Relaxed structures: HgBe4S5

A uniaxial stress strained HgBe4S5 along [110]. Positive strain is tensile. Indices refer to the conventional cell of the ordered crystal (I-4m2). The atoms and the rest of the lattice relaxed, so that the only stress is the imposed one.

HgBe4S5 (I-4m2), -1% uniaxial strain along [110], relaxed in r2SCAN:
{"group": "F222", "cell": {"a": 4.946, "b": 5.011, "c": 26.266}, "sites": [["Be", "8g", 0, 0, 0.1131], ["Be", "8g", 0, 0, 0.2955], ["Hg", "4b", 0, 0, 0.5], ["S", "4d", 0.25, 0.25, 0.75], ["S", "8h", 0.25, 0.25, 0.159], ["S", "8h", 0.25, 0.25, 0.5692]]}

HgBe4S5 (I-4m2), -1% uniaxial strain along [110], relaxed in PBEsol:
{"group": "F222", "cell": {"a": 4.915, "b": 4.98, "c": 26.051}, "sites": [["Be", "8g", 0, 0, 0.113], ["Be", "8g", 0, 0, 0.2955], ["Hg", "4b", 0, 0, 0.5], ["S", "4d", 0.25, 0.25, 0.75], ["S", "8h", 0.25, 0.25, 0.1589], ["S", "8h", 0.25, 0.25, 0.5691]]}

HgBe4S5 (I-4m2), -2% uniaxial strain along [110], relaxed in r2SCAN:
{"group": "F222", "cell": {"a": 4.896, "b": 5.028, "c": 26.347}, "sites": [["Be", "8g", 0, 0, 0.1131], ["Be", "8g", 0, 0, 0.2955], ["Hg", "4b", 0, 0, 0.5], ["S", "4d", 0.25, 0.25, 0.75], ["S", "8h", 0.25, 0.25, 0.1589], ["S", "8h", 0.25, 0.25, 0.5692]]}

HgBe4S5 (I-4m2), -2% uniaxial strain along [110], relaxed in PBEsol:
{"group": "F222", "cell": {"a": 4.865, "b": 4.997, "c": 26.135}, "sites": [["Be", "8g", 0, 0, 0.113], ["Be", "8g", 0, 0, 0.2955], ["Hg", "4b", 0, 0, 0.5], ["S", "4d", 0.25, 0.25, 0.75], ["S", "8h", 0.25, 0.25, 0.1589], ["S", "8h", 0.25, 0.25, 0.5691]]}

HgBe4S5 (I-4m2), -3% uniaxial strain along [110], relaxed in r2SCAN:
{"group": "F222", "cell": {"a": 4.846, "b": 5.045, "c": 26.431}, "sites": [["Be", "8g", 0, 0, 0.1131], ["Be", "8g", 0, 0, 0.2955], ["Hg", "4b", 0, 0, 0.5], ["S", "4d", 0.25, 0.25, 0.75], ["S", "8h", 0.25, 0.25, 0.1589], ["S", "8h", 0.25, 0.25, 0.5691]]}

HgBe4S5 (I-4m2), -3% uniaxial strain along [110], relaxed in PBEsol:
{"group": "F222", "cell": {"a": 4.815, "b": 5.014, "c": 26.22}, "sites": [["Be", "8g", 0, 0, 0.1129], ["Be", "8g", 0, 0, 0.2955], ["Hg", "4b", 0, 0, 0.5], ["S", "4d", 0.25, 0.25, 0.75], ["S", "8h", 0.25, 0.25, 0.1588], ["S", "8h", 0.25, 0.25, 0.569]]}

HgBe4S5 (I-4m2), -3% uniaxial strain along [110], other dimensions held, relaxed in r2SCAN:
{"group": "F222", "cell": {"a": 4.846, "b": 4.996, "c": 26.188}, "sites": [["Be", "8g", 0, 0, 0.1132], ["Be", "8g", 0, 0, 0.2955], ["Hg", "4b", 0, 0, 0.5], ["S", "4d", 0.25, 0.25, 0.75], ["S", "8h", 0.25, 0.25, 0.159], ["S", "8h", 0.25, 0.25, 0.5693]]}

HgBe4S5 (I-4m2), -3% uniaxial strain along [110], other dimensions held, relaxed in PBEsol:
{"group": "F222", "cell": {"a": 4.815, "b": 4.964, "c": 25.97}, "sites": [["Be", "8g", 0, 0, 0.1131], ["Be", "8g", 0, 0, 0.2955], ["Hg", "4b", 0, 0, 0.5], ["S", "4d", 0.25, 0.25, 0.75], ["S", "8h", 0.25, 0.25, 0.1589], ["S", "8h", 0.25, 0.25, 0.5692]]}
